HfTa2Nb2C5 (Cm)

The starting structure is that of TaC (Fm-3m), with 2/5 of the Ta replaced by Nb and 1/5 of the Ta replaced by Hf in one ordered arrangement.

How was it computed?
Structure relaxed by PBEsol in a DFT program. Relaxed separately: the machine-learned potential PET-OMAD-S.

Computing times, on virtual CPUs of a shared Intel Xeon (Granite Rapids) server
Method | k-points | One run
PBEsol | 9×9×7 | 3.9 min on 1 CPU
r2SCAN | 9×9×7 | 5.3 min on 1 CPU
PET-OMAD-S | n/a | under 1 s on 1 CPU
One run is the wall time to compute the 10-atom cell from scratch, at fixed geometry with those k-points, plus any analysis of its bands, orbitals and charges, which differs between methods.

The density of states is a broadened average over interpolated bands, and can be 20% or more from the value at the Fermi level itself. The formation energy's elemental references include diamond-cubic C.

Where are the atoms?
The crystal is monoclinic (Cm). Its primitive cell in extended XYZ format, in Å:
10
Lattice="2.2325 0.0028 -5.0057 -2.2325 0.0028 -5.0057 0 5.0035 5.0042" pbc="T T T"
C 0 2.02 -1.018
C 0 3.979 3.002
C 0 1.009 -7.986
C 0 3 -3.994
C 0 0.013 -5.025
Nb 0 0.996 -3.011
Nb 0 3.011 1.002
Hf 0 0.006 0
Ta 0 2.003 -6.004
Ta 0 4.002 -2.001

What is known of its stability?
At 0 K, PET-OMAD-S finds no imaginary vibration in a supercell of 80 atoms.

What does the calculation predict?
Property | Method and value
Formation energy (eV/atom) | PBEsol gives −0.743, PET-OMAD-S gives −0.755
Volume per atom (Å³) | PBEsol gives 11.19, PET-OMAD-S gives 11.20
Bulk modulus (GPa) | PET-OMAD-S gives 279
Density of states at E_F (states/eV per atom) | PBEsol gives 0.31

It has no band gap in PBEsol, and the states at the Fermi level are mainly Nb d, C p and Ta d.